Relaxed structures: Sc5HfN6

In Sc5HfN6, one Sc atom in 15 (site 1 of 3) was replaced by Mo or Er. All runs used one cell of 36 atoms, in which the atoms and the lattice relaxed.

Mo substituting for Sc (site 1 of 3) in Sc5HfN6 (C2/m), 1 in 15, relaxed in r2SCAN:
{"group": "C2/m", "cell": {"a": 10.512, "b": 9.528, "c": 8.971, "beta": 115.3}, "sites": [["Hf", "2c", 0, 0, 0.5], ["Hf", "4i", 0.1723, 0.5, 0.837], ["Mo", "2a", 0, 0, 0], ["N", "4i", 0, 0, 0.2536], ["N", "4i", 0.1674, 0.5, 0.5872], ["N", "4i", 0.168, 0.5, 0.0803], ["N", "8j", 0.0005, 0.3352, 0.7508], ["N", "8j", 0.1647, 0.1646, 0.5817], ["N", "8j", 0.1698, 0.1672, 0.0854], ["Sc", "4g", 0, 0.3279, 0], ["Sc", "4h", 0, 0.3333, 0.5], ["Sc", "4i", 0.1659, 0.5, 0.3318], ["Sc", "8j", 0.1649, 0.1669, 0.3302], ["Sc", "8j", 0.1662, 0.1662, 0.8351]]}

Mo substituting for Sc (site 1 of 3) in Sc5HfN6 (C2/m), 1 in 15, relaxed in PBEsol:
{"group": "C2/m", "cell": {"a": 10.437, "b": 9.461, "c": 8.903, "beta": 115.3}, "sites": [["Hf", "2c", 0, 0, 0.5], ["Hf", "4i", 0.1712, 0.5, 0.8362], ["Mo", "2a", 0, 0, 0], ["N", "4i", 0.0004, 0, 0.7492], ["N", "4i", 0.1676, 0.5, 0.5867], ["N", "4i", 0.1678, 0.5, 0.0809], ["N", "8j", 0.0006, 0.3349, 0.7508], ["N", "8j", 0.165, 0.1649, 0.582], ["N", "8j", 0.1677, 0.1662, 0.0843], ["Sc", "4g", 0, 0.329, 0], ["Sc", "4h", 0, 0.3336, 0.5], ["Sc", "4i", 0.1658, 0.5, 0.3321], ["Sc", "8j", 0.1652, 0.1673, 0.3309], ["Sc", "8j", 0.1669, 0.1668, 0.8349]]}
